Relaxed structures: Ge3Si5

In Ge3Si5, one Ge atom in 12 (site 2 of 3) was replaced by C or Sb. All runs used one cell of 32 atoms, in which the atoms and the lattice relaxed.

Ge3Si5 (Pm), relaxed in LDA (CP2K):
{"group": "Pm", "cell": {"a": 6.677, "b": 3.865, "c": 6.681, "beta": 109.43}, "sites": [["Ge", "1a", 0.7495, 0, 0.7501], ["Ge", "1b", 0.129, 0.5, 0.3761], ["Ge", "1b", 0.7459, 0.5, 0.2487], ["Si", "1a", 0.1288, 0, 0.8762], ["Si", "1a", 0.2525, 0, 0.2476], ["Si", "1a", 0.6215, 0, 0.3738], ["Si", "1b", 0.2513, 0.5, 0.7537], ["Si", "1b", 0.6214, 0.5, 0.8738]]}

C substituting for Ge (site 2 of 3) in Ge3Si5 (Pm), 1 in 12, relaxed in r2SCAN (VASP):
32
Lattice="0 -7.7104 0 4.4436 3.8552 6.2878 -8.8661 0 6.2729" pbc="T T T"
Ge -2.198 0 1.637
Si -0.031 -3.855 2.32
Si 0.056 0 2.447
Si -3.243 -5.784 4.663
Si -6.636 -3.855 4.704
Si -0.047 -3.855 4.682
Si -3.243 -1.926 4.663
Si 3.183 -1.647 4.805
Si 0.335 0 4.808
Si 3.183 1.647 4.805
Ge -4.477 0 5.394
C 2.225 0 5.443
Ge -4.379 -3.855 5.535
Ge 2.229 -3.855 5.469
Si -1.012 -1.871 5.468
Si -1.012 1.871 5.468
Ge 2.236 0 7.563
Ge -7.756 -5.785 7.836
Ge -7.756 -1.926 7.836
Ge -4.416 0 7.833
Ge -1.102 -1.936 7.852
Ge -1.102 1.936 7.852
Ge -4.474 -3.855 7.996
Si 1.144 -1.881 8.6
Si 1.144 1.881 8.6
Si -2.223 -3.855 8.672
Si -5.569 -1.865 8.729
Si -2.199 0 8.659
Si -5.569 1.865 8.729
Si -2.356 -3.855 10.984
Si -3.405 -1.865 11.746
Si -3.405 1.865 11.746

C substituting for Ge (site 2 of 3) in Ge3Si5 (Pm), 1 in 12, relaxed in PBEsol (GPAW):
32
Lattice="0 -7.7259 0 4.4507 3.8629 6.2936 -8.871 0 6.2721" pbc="T T T"
Ge -2.2 0 1.641
Si -0.034 -3.863 2.322
Si 0.059 0 2.454
Si -3.239 -5.795 4.663
Si -6.633 -3.863 4.704
Si -0.048 -3.863 4.685
Si -3.239 -1.931 4.663
Si 3.181 -1.639 4.815
Si 0.352 0 4.814
Si 3.181 1.639 4.815
Ge -4.487 0 5.383
Ge -4.374 -3.863 5.55
Ge 2.241 -3.863 5.469
Si -1.005 -1.867 5.464
C 2.23 0 5.451
Si -1.005 1.867 5.464
Ge 2.245 0 7.554
Ge -7.76 -5.797 7.834
Ge -7.76 -1.929 7.834
Ge -4.414 0 7.828
Ge -1.098 -1.939 7.853
Ge -1.098 1.939 7.853
Ge -4.479 -3.863 8.016
Si 1.152 -1.877 8.605
Si 1.152 1.877 8.605
Si -2.219 -3.863 8.678
Si -5.572 -1.862 8.741
Si -2.195 0 8.664
Si -5.572 1.862 8.741
Si -2.368 -3.863 10.99
Si -3.41 -1.864 11.742
Si -3.41 1.864 11.742

C substituting for Ge (site 2 of 3) in Ge3Si5 (Pm), 1 in 12, relaxed in LDA (CP2K):
32
Lattice="0 -7.6292 0 4.3958 3.8146 6.2182 -8.7675 0 6.2012" pbc="T T T"
Ge -2.176 0 1.618
Si -0.033 -3.815 2.291
Si 0.055 0 2.418
Si -3.209 -5.723 4.611
Si -0.047 -3.815 4.632
Si -3.209 -1.906 4.611
Si -6.553 -3.815 4.651
Si 3.145 -1.623 4.755
Si 0.342 0 4.756
Si 3.145 1.623 4.755
Ge -4.431 0 5.331
Ge 2.209 -3.815 5.41
Si -0.999 -1.846 5.407
C 2.202 0 5.389
Si -0.999 1.846 5.407
Ge -4.325 -3.815 5.484
Ge 2.214 0 7.469
Ge -7.67 -5.724 7.747
Ge -7.67 -1.905 7.747
Ge -4.366 0 7.738
Ge -1.089 -1.915 7.764
Ge -1.089 1.915 7.764
Ge -4.424 -3.815 7.912
Si 1.134 -1.856 8.499
Si 1.134 1.856 8.499
Si -2.196 -3.815 8.572
Si -5.506 -1.842 8.63
Si -2.173 0 8.558
Si -5.506 1.842 8.63
Si -2.332 -3.815 10.861
Si -3.368 -1.842 11.614
Si -3.368 1.842 11.614

Sb substituting for Ge (site 2 of 3) in Ge3Si5 (Pm), 1 in 12, relaxed in r2SCAN (VASP):
32
Lattice="0 -7.8402 0 4.5253 3.9201 6.4029 -9.0468 0 6.4001" pbc="T T T"
Ge -2.261 0 1.629
Ge -2.266 -3.92 1.82
Si 0.033 -3.92 2.446
Si -0.004 0 2.401
Si -3.414 -5.911 2.454
Si -3.414 -1.929 2.454
Si -0.186 0 4.738
Si -3.382 -5.882 4.793
Si -0.027 -3.92 4.792
Si -3.382 -1.959 4.793
Si -1.16 -5.856 5.579
Ge -4.533 -3.92 5.551
Ge 2.247 -3.92 5.583
Si -1.16 -1.984 5.579
Ge -4.513 0 5.587
Sb 2.262 0 5.587
Ge -7.915 -5.881 7.999
Ge -4.507 -3.92 8.003
Ge -7.915 -1.959 7.999
Ge -1.138 -1.958 8.005
Ge -4.517 0 8.039
Ge -1.138 1.958 8.005
Si -5.643 -5.869 8.793
Si -2.258 -3.92 8.829
Si -5.643 -1.971 8.793
Si -2.261 0 8.832
Si -5.542 -2.084 11.122
Si -5.542 2.084 11.122
Si -2.258 -3.92 11.187
Si -2.289 0 11.184
Si -3.353 -1.971 11.975
Si -3.353 1.971 11.975

Sb substituting for Ge (site 2 of 3) in Ge3Si5 (Pm), 1 in 12, relaxed in PBEsol (GPAW):
32
Lattice="0 -7.8533 0 4.5304 3.9267 6.4062 -9.0534 0 6.401" pbc="T T T"
Ge -2.26 0 1.632
Ge -2.268 -3.927 1.816
Si 0.035 -3.927 2.446
Si 0.001 0 2.406
Si -3.418 -5.922 2.453
Si -3.418 -1.931 2.453
Si -0.181 0 4.743
Si -3.381 -5.892 4.792
Si -0.031 -3.927 4.792
Si -3.381 -1.962 4.792
Si -1.158 -5.865 5.579
Ge -4.535 -3.927 5.552
Ge 2.245 -3.927 5.588
Si -1.158 -1.988 5.579
Ge -4.516 0 5.587
Sb 2.267 0 5.587
Ge -7.92 -5.891 8
Ge -4.511 -3.927 8.007
Ge -7.92 -1.962 8
Ge -1.139 -1.962 8.008
Ge -4.519 0 8.04
Ge -1.139 1.962 8.008
Si -5.647 -5.881 8.798
Si -2.259 -3.927 8.834
Si -5.647 -1.973 8.798
Si -2.261 0 8.837
Si -5.546 -2.085 11.128
Si -5.546 2.085 11.128
Si -2.263 -3.927 11.191
Si -2.292 0 11.189
Si -3.354 -1.973 11.977
Si -3.354 1.973 11.977

Sb substituting for Ge (site 2 of 3) in Ge3Si5 (Pm), 1 in 12, relaxed in LDA (CP2K):
32
Lattice="0 -7.7567 0 4.4753 3.8783 6.3337 -8.942 0 6.3276" pbc="T T T"
Ge 1.119 -5.818 1.583
Ge 1.119 -1.938 1.583
Ge -2.234 0 1.608
Ge -2.24 -3.878 1.8
Si -3.375 -5.85 2.423
Si 0.035 -3.878 2.415
Si -3.375 -1.907 2.423
Si -0.002 0 2.372
Si -3.346 -5.819 4.74
Si -0.023 -3.878 4.739
Si -3.346 -1.937 4.74
Si -0.184 0 4.686
Si -7.786 -5.828 5.513
Si -1.146 -5.792 5.522
Ge -4.479 -3.878 5.491
Ge 2.221 -3.878 5.528
Si -1.146 -1.965 5.522
Si -7.786 -1.929 5.513
Ge -4.459 0 5.529
Sb 2.238 0 5.527
Ge -4.454 -3.878 7.909
Ge -1.124 -1.938 7.918
Ge -4.463 0 7.945
Ge -1.124 1.938 7.918
Si -5.576 -5.807 8.691
Si -2.231 -3.878 8.728
Si -5.576 -1.95 8.691
Si -2.233 0 8.732
Si -5.478 -2.065 10.999
Si -5.478 2.065 10.999
Si -2.226 -3.878 11.064
Si -2.258 0 11.062
